Relaxed structures: Mn3Fe9Co4

A uniaxial stress strained Mn3Fe9Co4 along [001]. Positive strain is tensile. The atoms and the rest of the lattice relaxed, so that the only stress is the imposed one.

Mn3Fe9Co4 (Pmmm), -1.5% uniaxial strain along [001], spin-polarized, relaxed in PBE (VASP):
{"group": "Pmmm", "cell": {"a": 5.594, "b": 5.698, "c": 5.7}, "sites": [["Co", "1c", 0, 0, 0.5], ["Co", "1e", 0, 0.5, 0], ["Co", "1f", 0.5, 0.5, 0], ["Co", "1g", 0, 0.5, 0.5], ["Fe", "8A", 0.2508, 0.2494, 0.2502], ["Fe", "1a", 0, 0, 0], ["Mn", "1b", 0.5, 0, 0], ["Mn", "1d", 0.5, 0, 0.5], ["Mn", "1h", 0.5, 0.5, 0.5]]}

Mn3Fe9Co4 (Pmmm), -0.75% uniaxial strain along [001], spin-polarized, relaxed in PBE (VASP):
{"group": "Pmmm", "cell": {"a": 5.636, "b": 5.682, "c": 5.684}, "sites": [["Co", "1c", 0, 0, 0.5], ["Co", "1e", 0, 0.5, 0], ["Co", "1f", 0.5, 0.5, 0], ["Co", "1g", 0, 0.5, 0.5], ["Fe", "8A", 0.2507, 0.2494, 0.2502], ["Fe", "1a", 0, 0, 0], ["Mn", "1b", 0.5, 0, 0], ["Mn", "1d", 0.5, 0, 0.5], ["Mn", "1h", 0.5, 0.5, 0.5]]}

Mn3Fe9Co4 (Pmmm), +0.75% uniaxial strain along [001], spin-polarized, relaxed in PBE (VASP):
{"group": "Pmmm", "cell": {"a": 5.651, "b": 5.654, "c": 5.722}, "sites": [["Co", "1b", 0.5, 0, 0], ["Co", "1d", 0.5, 0, 0.5], ["Co", "1e", 0, 0.5, 0], ["Co", "1f", 0.5, 0.5, 0], ["Fe", "8A", 0.2493, 0.2501, 0.2506], ["Fe", "1a", 0, 0, 0], ["Mn", "1c", 0, 0, 0.5], ["Mn", "1g", 0, 0.5, 0.5], ["Mn", "1h", 0.5, 0.5, 0.5]]}

Mn3Fe9Co4 (Pmmm), +1.5% uniaxial strain along [001], spin-polarized, relaxed in PBE (VASP):
{"group": "Pmmm", "cell": {"a": 5.635, "b": 5.639, "c": 5.764}, "sites": [["Co", "1b", 0.5, 0, 0], ["Co", "1d", 0.5, 0, 0.5], ["Co", "1e", 0, 0.5, 0], ["Co", "1f", 0.5, 0.5, 0], ["Fe", "8A", 0.2493, 0.2501, 0.2505], ["Fe", "1a", 0, 0, 0], ["Mn", "1c", 0, 0, 0.5], ["Mn", "1g", 0, 0.5, 0.5], ["Mn", "1h", 0.5, 0.5, 0.5]]}

Mn3Fe9Co4 (Pmmm), +1.5% uniaxial strain along [001], other dimensions held, spin-polarized, relaxed in PBE (VASP):
{"group": "Pmmm", "cell": {"a": 5.666, "b": 5.669, "c": 5.764}, "sites": [["Co", "1b", 0.5, 0, 0], ["Co", "1d", 0.5, 0, 0.5], ["Co", "1e", 0, 0.5, 0], ["Co", "1f", 0.5, 0.5, 0], ["Fe", "8A", 0.2494, 0.2502, 0.2505], ["Fe", "1a", 0, 0, 0], ["Mn", "1c", 0, 0, 0.5], ["Mn", "1g", 0, 0.5, 0.5], ["Mn", "1h", 0.5, 0.5, 0.5]]}
